HfTa2ZrSi4 (Pmm2)

This crystal was modelled from HfTa2TiSi4 (Pmm2; itself made from TiSi by substitution) by replacing Ti by Zr.

How was it computed?
GPAW relaxed the cell in PBE, with GPAW's PBE PAW data sets, plane waves to 550 eV, Gaussian smearing of 0.1 eV.

Computing times, on virtual CPUs of a shared server
Method | k-points | One run
PBE (GPAW) | 12×5×7 | 3.1 min on 4 CPUs
One run is the wall time to compute the 8-atom cell from scratch, at fixed geometry with those k-points, plus any analysis of its bands, orbitals and charges, which differs between methods.

The density of states is a broadened average over interpolated bands, and can be 20% or more from the value at the Fermi level itself. The k-mesh alone can make changes of about 3% in the density of states, so its trend here is hardly resolved.

What does the calculation predict?
Property | PBE
Formation energy (eV/atom) | −0.328
Volume per atom (Å³) | 17.10
Density of states at E_F (states/eV per atom) | 0.45

It has no band gap in PBE. The machine-learned potential PET-MAD-S 1.6 has no result, as it relaxes the crystal to another structure.

Where are the atoms?
Orthorhombic, Pmm2 (No. 25), with a = 3.053 Å, b = 8.548 Å, c = 5.240 Å
Si 2g (0, 0.258, 0.632), 2h (1/2, 0.259, 0.135)
Zr 1a (0, 0, 0.968)
Hf 1c (1/2, 0, 0.468)
Ta 1b (0, 1/2, 0.968), 1d (1/2, 1/2, 0.469)